Relaxed structures: Sr2NbTiO6

A uniaxial stress strained Sr2NbTiO6 along [001]. Positive strain is tensile. The atoms and the rest of the lattice relaxed, so that the only stress is the imposed one.

Sr2NbTiO6 (P4/mmm), -1.6% uniaxial strain along [001], relaxed in PBE (VASP):
{"group": "P4/mmm", "cell": {"a": 4.019, "c": 7.887}, "sites": [["Nb", "1d", 0.5, 0.5, 0.5], ["O", "2e", 0, 0.5, 0.5], ["O", "2f", 0, 0.5, 0], ["O", "2h", 0.5, 0.5, 0.2484], ["Sr", "2g", 0, 0, 0.2341], ["Ti", "1c", 0.5, 0.5, 0]]}

Sr2NbTiO6 (P4/mmm), -0.8% uniaxial strain along [001], relaxed in PBE (VASP):
{"group": "P4/mmm", "cell": {"a": 4.012, "c": 7.952}, "sites": [["Nb", "1d", 0.5, 0.5, 0.5], ["O", "2e", 0, 0.5, 0.5], ["O", "2f", 0, 0.5, 0], ["O", "2h", 0.5, 0.5, 0.2487], ["Sr", "2g", 0, 0, 0.2338], ["Ti", "1c", 0.5, 0.5, 0]]}

Sr2NbTiO6 (P4/mmm), +0.8% uniaxial strain along [001], relaxed in PBE (VASP):
{"group": "P4/mmm", "cell": {"a": 3.998, "c": 8.08}, "sites": [["Nb", "1d", 0.5, 0.5, 0.5], ["O", "2e", 0, 0.5, 0.5], ["O", "2f", 0, 0.5, 0], ["O", "2h", 0.5, 0.5, 0.2492], ["Sr", "2g", 0, 0, 0.2334], ["Ti", "1c", 0.5, 0.5, 0]]}

Sr2NbTiO6 (P4/mmm), +1.6% uniaxial strain along [001], relaxed in PBE (VASP):
{"group": "P4/mmm", "cell": {"a": 3.992, "c": 8.144}, "sites": [["Nb", "1d", 0.5, 0.5, 0.5], ["O", "2e", 0, 0.5, 0.5], ["O", "2f", 0, 0.5, 0], ["O", "2h", 0.5, 0.5, 0.2496], ["Sr", "2g", 0, 0, 0.2332], ["Ti", "1c", 0.5, 0.5, 0]]}

Sr2NbTiO6 (P4/mmm), +1.6% uniaxial strain along [001], other dimensions held, relaxed in PBE (VASP):
{"group": "P4/mmm", "cell": {"a": 4.005, "c": 8.144}, "sites": [["Nb", "1d", 0.5, 0.5, 0.5], ["O", "2e", 0, 0.5, 0.5], ["O", "2f", 0, 0.5, 0], ["O", "2h", 0.5, 0.5, 0.2496], ["Sr", "2g", 0, 0, 0.2331], ["Ti", "1c", 0.5, 0.5, 0]]}
